Relaxed structures: BaLa5S8

In BaLa5S8, every S atom was replaced by O, Se or Te. Each began in the structure of BaLa5S8, and the atoms and the lattice relaxed within its symmetry.

BaLa5S8 (I-4), relaxed in r2SCAN+D4:
{"group": "I-4", "cell": {"a": 8.845, "c": 8.785}, "sites": [["Ba", "2a", 0, 0, 0], ["La", "2d", 0, 0.5, 0.75], ["La", "8g", 0.1272, 0.7491, 0.3725], ["S", "8g", 0.0747, 0.82, 0.6914], ["S", "8g", 0.0772, 0.6656, 0.0522]]}

BaLa5O8 (I-4), unstable to distortion according to a learned potential, relaxed in PBEsol:
{"group": "I-4", "cell": {"a": 7.648, "c": 7.358}, "sites": [["Ba", "2a", 0, 0, 0], ["La", "2d", 0, 0.5, 0.75], ["La", "8g", 0.1372, 0.7485, 0.3728], ["O", "8g", 0.0682, 0.8161, 0.6831], ["O", "8g", 0.0743, 0.6645, 0.0571]]}

BaLa5O8 (I-4), unstable to distortion according to a learned potential, relaxed in r2SCAN+D4:
{"group": "I-4", "cell": {"a": 7.713, "c": 7.409}, "sites": [["Ba", "2a", 0, 0, 0], ["La", "2d", 0, 0.5, 0.75], ["La", "8g", 0.1375, 0.7488, 0.3729], ["O", "8g", 0.0671, 0.8157, 0.682], ["O", "8g", 0.0737, 0.6657, 0.0579]]}

BaLa5O8 (I-4), unstable to distortion according to a learned potential, relaxed in HSE06:
{"group": "I-4", "cell": {"a": 7.747, "c": 7.364}, "sites": [["Ba", "2a", 0, 0, 0], ["La", "2d", 0, 0.5, 0.75], ["La", "8g", 0.1421, 0.7492, 0.3731], ["O", "8g", 0.0636, 0.8146, 0.6801], ["O", "8g", 0.0729, 0.6687, 0.0596]]}

BaLa5Se8 (I-4), relaxed in PBEsol:
{"group": "I-4", "cell": {"a": 9.056, "c": 9.015}, "sites": [["Ba", "2a", 0, 0, 0], ["La", "2d", 0, 0.5, 0.75], ["La", "8g", 0.1267, 0.7495, 0.3721], ["Se", "8g", 0.0776, 0.8227, 0.6938], ["Se", "8g", 0.079, 0.6645, 0.0491]]}

BaLa5Se8 (I-4), relaxed in r2SCAN+D4:
{"group": "I-4", "cell": {"a": 9.188, "c": 9.133}, "sites": [["Ba", "2a", 0, 0, 0], ["La", "2d", 0, 0.5, 0.75], ["La", "8g", 0.1267, 0.7488, 0.3726], ["Se", "8g", 0.0745, 0.8205, 0.6921], ["Se", "8g", 0.0775, 0.6664, 0.0518]]}

BaLa5Se8 (I-4), relaxed in HSE06:
{"group": "I-4", "cell": {"a": 9.172, "c": 9.129}, "sites": [["Ba", "2a", 0, 0, 0], ["La", "2d", 0, 0.5, 0.75], ["La", "8g", 0.1258, 0.7487, 0.3725], ["Se", "8g", 0.075, 0.8208, 0.6921], ["Se", "8g", 0.078, 0.6661, 0.0511]]}

BaLa5Te8 (I-4), relaxed in PBEsol:
{"group": "I-4", "cell": {"a": 9.634, "c": 9.599}, "sites": [["Ba", "2a", 0, 0, 0], ["La", "2d", 0, 0.5, 0.75], ["La", "8g", 0.1268, 0.7491, 0.3718], ["Te", "8g", 0.0781, 0.824, 0.6946], ["Te", "8g", 0.0798, 0.6648, 0.0476]]}

BaLa5Te8 (I-4), relaxed in r2SCAN+D4:
{"group": "I-4", "cell": {"a": 9.796, "c": 9.75}, "sites": [["Ba", "2a", 0, 0, 0], ["La", "2d", 0, 0.5, 0.75], ["La", "8g", 0.1265, 0.7484, 0.3725], ["Te", "8g", 0.0748, 0.8215, 0.6928], ["Te", "8g", 0.0782, 0.6668, 0.0507]]}

BaLa5Te8 (I-4), relaxed in HSE06:
{"group": "I-4", "cell": {"a": 9.768, "c": 9.733}, "sites": [["Ba", "2a", 0, 0, 0], ["La", "2d", 0, 0.5, 0.75], ["La", "8g", 0.1257, 0.7484, 0.3725], ["Te", "8g", 0.0755, 0.822, 0.6928], ["Te", "8g", 0.079, 0.6663, 0.0496]]}

BaLa5Se8 (I-4), held on the lattice of BaLa5S8, relaxed in r2SCAN:
{"group": "I-4", "cell": {"a": 8.878, "c": 8.816}, "sites": [["Ba", "2a", 0, 0, 0], ["La", "2d", 0, 0.5, 0.75], ["La", "8g", 0.1278, 0.7498, 0.3715], ["Se", "8g", 0.078, 0.8241, 0.6947], ["Se", "8g", 0.0788, 0.6649, 0.048]]}

BaLa5Se8 (I-4), held on the lattice of BaLa5S8, relaxed in PBEsol:
{"group": "I-4", "cell": {"a": 8.72, "c": 8.675}, "sites": [["Ba", "2a", 0, 0, 0], ["La", "2d", 0, 0.5, 0.75], ["La", "8g", 0.1276, 0.7501, 0.3713], ["Se", "8g", 0.08, 0.6636, 0.0461], ["Se", "8g", 0.0801, 0.8258, 0.6963]]}

BaLa5Se8 (I-4), held on the lattice of BaLa5S8, relaxed in r2SCAN+D4:
{"group": "I-4", "cell": {"a": 8.846, "c": 8.783}, "sites": [["Ba", "2a", 0, 0, 0], ["La", "2d", 0, 0.5, 0.75], ["La", "8g", 0.1278, 0.7498, 0.3715], ["Se", "8g", 0.0783, 0.8244, 0.6949], ["Se", "8g", 0.079, 0.6648, 0.0478]]}

BaLa5Se8 (I-4), held on the lattice of BaLa5S8, relaxed in HSE06:
{"group": "I-4", "cell": {"a": 8.833, "c": 8.768}, "sites": [["Ba", "2a", 0, 0, 0], ["La", "2d", 0, 0.5, 0.75], ["La", "8g", 0.1278, 0.7497, 0.3713], ["Se", "8g", 0.0787, 0.8249, 0.695], ["Se", "8g", 0.0794, 0.6645, 0.047]]}
